Relaxed structures: Nb4AlC3

The amount of Cd in Nb4AlC3 was varied, by putting it in place of one Nb atom (3-fold site) in cells of 48 and 16 atoms. In each cell the atoms and the lattice relaxed.

Nb4AlC3 (P63/mmc), relaxed in optB86b-vdW (VASP):
{"group": "P6_3/mmc", "cell": {"a": 3.153, "c": 24.259}, "sites": [["Al", "2c", "1/3", "2/3", 0.25], ["C", "2a", 0, 0, 0], ["C", "4f", "1/3", "2/3", 0.6088], ["Nb", "4e", 0, 0, 0.1577], ["Nb", "4f", "1/3", "2/3", 0.0553]]}

Nb4AlC3 (P63/mmc), relaxed in HSE12s+SOC (our DFT code):
{"group": "P6_3/mmc", "cell": {"a": 3.119, "c": 24.155}, "sites": [["Al", "2c", "1/3", "2/3", 0.25], ["C", "2a", 0, 0, 0], ["C", "4f", "1/3", "2/3", 0.6079], ["Nb", "4e", 0, 0, 0.1564], ["Nb", "4f", "1/3", "2/3", 0.055]]}

Cd substituting for Nb (3-fold site) in Nb4AlC3 (P63/mmc), 4.17% Cd, relaxed in r2SCAN (our DFT code) (doubtful):
{"group": "P31m", "cell": {"a": 5.44, "c": 24.461}, "sites": [["Al", "3c", 0, 0.3331, 0.2506], ["Al", "3c", 0, 0.6137, 0.7469], ["C", "1a", 0, 0, 0.004], ["C", "1a", 0, 0, 0.499], ["C", "2b", "1/3", "2/3", 0.0027], ["C", "2b", "1/3", "2/3", 0.4989], ["C", "3c", 0, 0.3311, 0.6064], ["C", "3c", 0, 0.3401, 0.8957], ["C", "3c", 0, 0.6666, 0.1099], ["C", "3c", 0, 0.6668, 0.3914], ["Cd", "1a", 0, 0, 0.819], ["Nb", "1a", 0, 0, 0.1591], ["Nb", "1a", 0, 0, 0.343], ["Nb", "1a", 0, 0, 0.657], ["Nb", "2b", "1/3", "2/3", 0.1588], ["Nb", "2b", "1/3", "2/3", 0.343], ["Nb", "2b", "1/3", "2/3", 0.6539], ["Nb", "2b", "1/3", "2/3", 0.848], ["Nb", "3c", 0, 0.3324, 0.0563], ["Nb", "3c", 0, 0.3335, 0.4442], ["Nb", "3c", 0, 0.6674, 0.5538], ["Nb", "3c", 0, 0.6769, 0.9476]]}

Cd substituting for Nb (3-fold site) in Nb4AlC3 (P63/mmc), 4.17% Cd, relaxed in PBEsol (our DFT code):
{"group": "P31m", "cell": {"a": 5.402, "c": 24.33}, "sites": [["Al", "3c", 0, 0.3717, 0.2531], ["Al", "3c", 0, 0.667, 0.7495], ["C", "1a", 0, 0, 0.5012], ["C", "1a", 0, 0, 0.9962], ["C", "2b", "1/3", "2/3", 0.5012], ["C", "2b", "1/3", "2/3", 0.9974], ["C", "3c", 0, 0.3332, 0.6087], ["C", "3c", 0, 0.3333, 0.8902], ["C", "3c", 0, 0.6609, 0.1043], ["C", "3c", 0, 0.6682, 0.3937], ["Cd", "1a", 0, 0, 0.1772], ["Nb", "1a", 0, 0, 0.3439], ["Nb", "1a", 0, 0, 0.6569], ["Nb", "1a", 0, 0, 0.8412], ["Nb", "2b", "1/3", "2/3", 0.152], ["Nb", "2b", "1/3", "2/3", 0.3462], ["Nb", "2b", "1/3", "2/3", 0.657], ["Nb", "2b", "1/3", "2/3", 0.8414], ["Nb", "3c", 0, 0.3246, 0.0521], ["Nb", "3c", 0, 0.3329, 0.4465], ["Nb", "3c", 0, 0.6665, 0.5558], ["Nb", "3c", 0, 0.6672, 0.9437]]}

Cd substituting for Nb (3-fold site) in Nb4AlC3 (P63/mmc), 4.17% Cd, relaxed in BEEF-vdW (VASP):
{"group": "P31m", "cell": {"a": 5.448, "c": 24.508}, "sites": [["Al", "3c", 0, 0.3331, 0.2507], ["Al", "3c", 0, 0.6033, 0.7467], ["C", "1a", 0, 0, 0.0041], ["C", "1a", 0, 0, 0.4988], ["C", "2b", "1/3", "2/3", 0.0029], ["C", "2b", "1/3", "2/3", 0.4987], ["C", "3c", 0, 0.3306, 0.6063], ["C", "3c", 0, 0.3385, 0.8959], ["C", "3c", 0, 0.6667, 0.1101], ["C", "3c", 0, 0.6668, 0.3913], ["Cd", "1a", 0, 0, 0.8167], ["Nb", "1a", 0, 0, 0.1592], ["Nb", "1a", 0, 0, 0.343], ["Nb", "1a", 0, 0, 0.657], ["Nb", "2b", "1/3", "2/3", 0.159], ["Nb", "2b", "1/3", "2/3", 0.343], ["Nb", "2b", "1/3", "2/3", 0.6535], ["Nb", "2b", "1/3", "2/3", 0.8485], ["Nb", "3c", 0, 0.3327, 0.0565], ["Nb", "3c", 0, 0.3335, 0.4441], ["Nb", "3c", 0, 0.6673, 0.5536], ["Nb", "3c", 0, 0.6759, 0.9481]]}

Cd substituting for Nb (3-fold site) in Nb4AlC3 (P63/mmc), 4.17% Cd, relaxed in HSE06 (our DFT code):
{"group": "P31m", "cell": {"a": 5.409, "c": 24.371}, "sites": [["Al", "3c", 0, 0.3331, 0.2506], ["Al", "3c", 0, 0.6262, 0.7464], ["C", "1a", 0, 0, 0.0043], ["C", "1a", 0, 0, 0.4988], ["C", "2b", "1/3", "2/3", 0.0028], ["C", "2b", "1/3", "2/3", 0.4987], ["C", "3c", 0, 0.3318, 0.6059], ["C", "3c", 0, 0.3401, 0.8963], ["C", "3c", 0, 0.6666, 0.1097], ["C", "3c", 0, 0.6668, 0.3916], ["Cd", "1a", 0, 0, 0.8224], ["Nb", "1a", 0, 0, 0.1587], ["Nb", "1a", 0, 0, 0.3434], ["Nb", "1a", 0, 0, 0.6558], ["Nb", "2b", "1/3", "2/3", 0.1585], ["Nb", "2b", "1/3", "2/3", 0.3433], ["Nb", "2b", "1/3", "2/3", 0.6534], ["Nb", "2b", "1/3", "2/3", 0.8484], ["Nb", "3c", 0, 0.3324, 0.0565], ["Nb", "3c", 0, 0.3335, 0.444], ["Nb", "3c", 0, 0.6673, 0.5535], ["Nb", "3c", 0, 0.6771, 0.9477]]}

Cd substituting for Nb (3-fold site) in Nb4AlC3 (P63/mmc), 4.17% Cd, relaxed in HSE12s+SOC (our DFT code):
{"group": "P31m", "cell": {"a": 5.401, "c": 24.342}, "sites": [["Al", "3c", 0, 0.3331, 0.2506], ["Al", "3c", 0, 0.6249, 0.7464], ["C", "1a", 0, 0, 0.0043], ["C", "1a", 0, 0, 0.4988], ["C", "2b", "1/3", "2/3", 0.0028], ["C", "2b", "1/3", "2/3", 0.4987], ["C", "3c", 0, 0.3318, 0.6058], ["C", "3c", 0, 0.3402, 0.8963], ["C", "3c", 0, 0.6666, 0.1095], ["C", "3c", 0, 0.6668, 0.3917], ["Cd", "1a", 0, 0, 0.8226], ["Nb", "1a", 0, 0, 0.1586], ["Nb", "1a", 0, 0, 0.3435], ["Nb", "1a", 0, 0, 0.6557], ["Nb", "2b", "1/3", "2/3", 0.1583], ["Nb", "2b", "1/3", "2/3", 0.3435], ["Nb", "2b", "1/3", "2/3", 0.6533], ["Nb", "2b", "1/3", "2/3", 0.8486], ["Nb", "3c", 0, 0.3323, 0.0563], ["Nb", "3c", 0, 0.3335, 0.4442], ["Nb", "3c", 0, 0.6673, 0.5534], ["Nb", "3c", 0, 0.6773, 0.9478]]}

Cd substituting for Nb (3-fold site) in Nb4AlC3 (P63/mmc), 12.5% Cd, relaxed in r2SCAN (our DFT code):
16
Lattice="3.1577 0 0 -1.5789 2.7347 0 0 0 24.665" pbc="T T T"
Nb 0 1.823 1.203
C 1.579 0.912 2.298
Cd 0 0 4.056
Al 0 1.823 6.396
Nb 0 0 8.625
C 1.579 0.912 9.799
Nb 0 1.823 11.087
C 0 0 12.427
Nb 1.579 0.912 13.759
C 0 1.823 15.045
Nb 0 0 16.225
Al 1.579 0.912 18.471
Nb 0 0 20.714
C 0 1.823 21.876
Nb 1.579 0.912 23.194
C 0 0 24.48

Cd substituting for Nb (3-fold site) in Nb4AlC3 (P63/mmc), 12.5% Cd, relaxed in PBEsol (our DFT code):
16
Lattice="3.136 0 0 -1.568 2.7159 0 0 0 24.4793" pbc="T T T"
Nb 0 1.811 1.188
C 1.568 0.905 2.314
Cd 0 0 3.992
Al 0 1.811 6.331
Nb 0 0 8.553
C 1.568 0.905 9.716
Nb 0 1.811 10.997
C 0 0 12.326
Nb 1.568 0.905 13.649
C 0 1.811 14.929
Nb 0 0 16.099
Al 1.568 0.905 18.336
Nb 0 0 20.572
C 0 1.811 21.723
Nb 1.568 0.905 23.034
C 0 0 24.315

Cd substituting for Nb (3-fold site) in Nb4AlC3 (P63/mmc), 12.5% Cd, relaxed in optB86b-vdW (VASP):
16
Lattice="3.1666 0 0 -1.5833 2.7423 0 0 0 24.672" pbc="T T T"
Nb 0 1.828 1.189
C 1.583 0.914 2.32
Cd 0 0 4.058
Al 0 1.828 6.398
Nb 0 0 8.618
C 1.583 0.914 9.795
Nb 0 1.828 11.09
C 0 0 12.433
Nb 1.583 0.914 13.769
C 0 1.828 15.062
Nb 0 0 16.246
Al 1.583 0.914 18.477
Nb 0 0 20.705
C 0 1.828 21.87
Nb 1.583 0.914 23.195
C 0 0 24.486

Cd substituting for Nb (3-fold site) in Nb4AlC3 (P63/mmc), 12.5% Cd, relaxed in BEEF-vdW (VASP):
16
Lattice="3.1628 0 0 -1.5814 2.7391 0 0 0 24.7852" pbc="T T T"
Nb 0 1.826 1.169
C 1.581 0.913 2.27
Cd 0 0 4.083
Al 0 1.826 6.471
Nb 0 0 8.7
C 1.581 0.913 9.874
Nb 0 1.826 11.164
C 0 0 12.504
Nb 1.581 0.913 13.837
C 0 1.826 15.125
Nb 0 0 16.306
Al 1.581 0.913 18.555
Nb 0 0 20.8
C 0 1.826 21.963
Nb 1.581 0.913 23.283
C 0 0 24.57

Cd substituting for Nb (3-fold site) in Nb4AlC3 (P63/mmc), 12.5% Cd, relaxed in HSE06 (our DFT code):
16
Lattice="3.1413 0 0 -1.5707 2.7205 0 0 0 24.5987" pbc="T T T"
Nb 0 1.814 1.179
C 1.571 0.907 2.257
Cd 0 0 4.032
Al 0 1.814 6.407
Nb 0 0 8.635
C 1.571 0.907 9.802
Nb 0 1.814 11.076
C 0 0 12.409
Nb 1.571 0.907 13.732
C 0 1.814 15.006
Nb 0 0 16.175
Al 1.571 0.907 18.413
Nb 0 0 20.653
C 0 1.814 21.809
Nb 1.571 0.907 23.111
C 0 0 24.392

Cd substituting for Nb (3-fold site) in Nb4AlC3 (P63/mmc), 12.5% Cd, relaxed in HSE12s+SOC (our DFT code):
16
Lattice="3.1366 0 0 -1.5683 2.7163 0 0 0 24.5879" pbc="T T T"
Nb 0 1.811 1.178
C 1.568 0.905 2.252
Cd 0 0 4.019
Al 0 1.811 6.405
Nb 0 0 8.636
C 1.568 0.905 9.8
Nb 0 1.811 11.075
C 0 0 12.403
Nb 1.568 0.905 13.723
C 0 1.811 14.997
Nb 0 0 16.162
Al 1.568 0.905 18.407
Nb 0 0 20.651
C 0 1.811 21.803
Nb 1.568 0.905 23.104
C 0 0 24.382
